Relaxed structures: TaWIr3Co3

In TaWIr3Co3, a fraction x of the W atoms was replaced by Mo. Every composition used one cell of 16 atoms with 2 of these sites, and the atoms and the lattice relaxed.

Ta2MoWIr6Co6 (Imm2), relaxed in PBEsol:
{"group": "Imm2", "cell": {"a": 5.368, "b": 8.528, "c": 9.152}, "sites": [["Co", "4c", 0.2338, 0, 0.9149], ["Co", "4c", 0.2342, 0.5, 0.915], ["Co", "4d", 0, 0.2499, 0.8366], ["Ir", "2a", 0, 0, 0.1629], ["Ir", "2b", 0, 0.5, 0.1627], ["Ir", "8e", 0.249, 0.2501, 0.079], ["Mo", "2a", 0, 0, 0.6759], ["Ta", "4d", 0, 0.2502, 0.3369], ["W", "2b", 0, 0.5, 0.6758]]}

TaMoIr3Co3 (Amm2), relaxed in r2SCAN (doubtful: the cells may be in different spin or electronic states, so their differences needn't come from the stated change):
{"group": "Amm2", "cell": {"a": 4.277, "b": 5.395, "c": 9.171}, "sites": [["Co", "2a", 0, 0, 0.8365], ["Co", "4e", 0.5, 0.2313, 0.9149], ["Ir", "2b", 0.5, 0, 0.1629], ["Ir", "4d", 0, 0.2496, 0.0788], ["Mo", "2b", 0.5, 0, 0.6765], ["Ta", "2a", 0, 0, 0.3367]]}
